Relaxed structures: WNb2C3

Hydrostatic pressure was applied to WNb2C3. The atoms and the lattice relaxed at each pressure.

WNb2C3 (P-3m1), unstable to distortion according to a learned potential, relaxed in PBE (VASP):
{"group": "P-3m1", "cell": {"a": 3.145, "c": 7.695}, "sites": [["C", "1a", 0, 0, 0], ["C", "2d", "1/3", "2/3", 0.3399], ["Nb", "2d", "1/3", "2/3", 0.8317], ["W", "1b", 0, 0, 0.5]]}

WNb2C3 (P-3m1), at 2.5 GPa, relaxed in PBE (VASP):
{"group": "P-3m1", "cell": {"a": 3.137, "c": 7.676}, "sites": [["C", "1a", 0, 0, 0], ["C", "2d", "1/3", "2/3", 0.3398], ["Nb", "2d", "1/3", "2/3", 0.8318], ["W", "1b", 0, 0, 0.5]]}

WNb2C3 (P-3m1), at 5 GPa, relaxed in PBE (VASP):
{"group": "P-3m1", "cell": {"a": 3.129, "c": 7.657}, "sites": [["C", "1a", 0, 0, 0], ["C", "2d", "1/3", "2/3", 0.3397], ["Nb", "2d", "1/3", "2/3", 0.8318], ["W", "1b", 0, 0, 0.5]]}

WNb2C3 (P-3m1), at 7.5 GPa, relaxed in PBE (VASP):
{"group": "P-3m1", "cell": {"a": 3.122, "c": 7.638}, "sites": [["C", "1a", 0, 0, 0], ["C", "2d", "1/3", "2/3", 0.3396], ["Nb", "2d", "1/3", "2/3", 0.8318], ["W", "1b", 0, 0, 0.5]]}

WNb2C3 (P-3m1), at 10 GPa, relaxed in PBE (VASP):
{"group": "P-3m1", "cell": {"a": 3.114, "c": 7.624}, "sites": [["C", "1a", 0, 0, 0], ["C", "2d", "1/3", "2/3", 0.3395], ["Nb", "2d", "1/3", "2/3", 0.832], ["W", "1b", 0, 0, 0.5]]}
